Relaxed structures: SnGe3Se8

In SnGe3Se8, every Ge atom was replaced by Si, Ti or Hf. Each began in the structure of SnGe3Se8, and the atoms and the lattice relaxed within its symmetry.

SnTi3Se8 (P-4), held on the lattice of SnGe3Se8, relaxed in PBEsol (VASP):
{"group": "P-4", "cell": {"a": 5.808, "c": 9.872}, "sites": [["Se", "4h", 0.2298, 0.2424, 0.638], ["Se", "4h", 0.2333, 0.2614, 0.127], ["Sn", "1d", 0.5, 0.5, 0.5], ["Ti", "1a", 0, 0, 0], ["Ti", "2g", 0, 0.5, 0.7692]]}
